Relaxed structures: KSrCO3F

Biaxial strain was applied to KSrCO3F in the (0001) plane. Positive strain is tensile. The atoms and the rest of the lattice relaxed, so that the only stress is the imposed one.

KSrCO3F (P-6m2), -2% biaxial strain in the (0001) plane, relaxed in PBE (VASP):
{"group": "P-6m2", "cell": {"a": 5.221, "c": 4.805}, "sites": [["C", "1f", "2/3", "1/3", 0.5], ["F", "1c", "1/3", "2/3", 0], ["K", "1a", 0, 0, 0], ["O", "3k", 0.379, 0.1895, 0.5], ["Sr", "1d", "1/3", "2/3", 0.5]]}

KSrCO3F (P-6m2), -1% biaxial strain in the (0001) plane, relaxed in PBE (VASP):
{"group": "P-6m2", "cell": {"a": 5.274, "c": 4.785}, "sites": [["C", "1f", "2/3", "1/3", 0.5], ["F", "1c", "1/3", "2/3", 0], ["K", "1a", 0, 0, 0], ["O", "3k", 0.3816, 0.1908, 0.5], ["Sr", "1d", "1/3", "2/3", 0.5]]}

KSrCO3F (P-6m2), -1% biaxial strain in the (0001) plane, relaxed in PBEsol (SIESTA):
{"group": "P-6m2", "cell": {"a": 5.168, "c": 4.717}, "sites": [["C", "1f", "2/3", "1/3", 0.5], ["F", "1c", "1/3", "2/3", 0], ["K", "1a", 0, 0, 0], ["O", "3k", 0.3744, 0.1872, 0.5], ["Sr", "1d", "1/3", "2/3", 0.5]]}

KSrCO3F (P-6m2), +1% biaxial strain in the (0001) plane, relaxed in PBE (VASP):
{"group": "P-6m2", "cell": {"a": 5.38, "c": 4.749}, "sites": [["C", "1f", "2/3", "1/3", 0.5], ["F", "1c", "1/3", "2/3", 0], ["K", "1a", 0, 0, 0], ["O", "3k", 0.3868, 0.1934, 0.5], ["Sr", "1d", "1/3", "2/3", 0.5]]}

KSrCO3F (P-6m2), +1% biaxial strain in the (0001) plane, relaxed in PBEsol (SIESTA):
{"group": "P-6m2", "cell": {"a": 5.272, "c": 4.685}, "sites": [["C", "1f", "2/3", "1/3", 0.5], ["F", "1c", "1/3", "2/3", 0], ["K", "1a", 0, 0, 0], ["O", "3k", 0.3797, 0.1898, 0.5], ["Sr", "1d", "1/3", "2/3", 0.5]]}

KSrCO3F (P-6m2), +2% biaxial strain in the (0001) plane, relaxed in PBE (VASP):
{"group": "P-6m2", "cell": {"a": 5.434, "c": 4.732}, "sites": [["C", "1f", "2/3", "1/3", 0.5], ["F", "1c", "1/3", "2/3", 0], ["K", "1a", 0, 0, 0], ["O", "3k", 0.3893, 0.1946, 0.5], ["Sr", "1d", "1/3", "2/3", 0.5]]}

KSrCO3F (P-6m2), +2% biaxial strain in the (0001) plane, relaxed in PBEsol (SIESTA):
{"group": "P-6m2", "cell": {"a": 5.324, "c": 4.67}, "sites": [["C", "1f", "2/3", "1/3", 0.5], ["F", "1c", "1/3", "2/3", 0], ["K", "1a", 0, 0, 0], ["O", "3k", 0.3822, 0.1911, 0.5], ["Sr", "1d", "1/3", "2/3", 0.5]]}

KSrCO3F (P-6m2), +2% biaxial strain in the (0001) plane, other dimensions held, relaxed in PBE (VASP):
{"group": "P-6m2", "cell": {"a": 5.434, "c": 4.766}, "sites": [["C", "1f", "2/3", "1/3", 0.5], ["F", "1c", "1/3", "2/3", 0], ["K", "1a", 0, 0, 0], ["O", "3k", 0.3893, 0.1946, 0.5], ["Sr", "1d", "1/3", "2/3", 0.5]]}

KSrCO3F (P-6m2), +2% biaxial strain in the (0001) plane, other dimensions held, relaxed in PBEsol (SIESTA):
{"group": "P-6m2", "cell": {"a": 5.324, "c": 4.701}, "sites": [["C", "1f", "2/3", "1/3", 0.5], ["F", "1c", "1/3", "2/3", 0], ["K", "1a", 0, 0, 0], ["O", "3k", 0.3822, 0.1911, 0.5], ["Sr", "1d", "1/3", "2/3", 0.5]]}
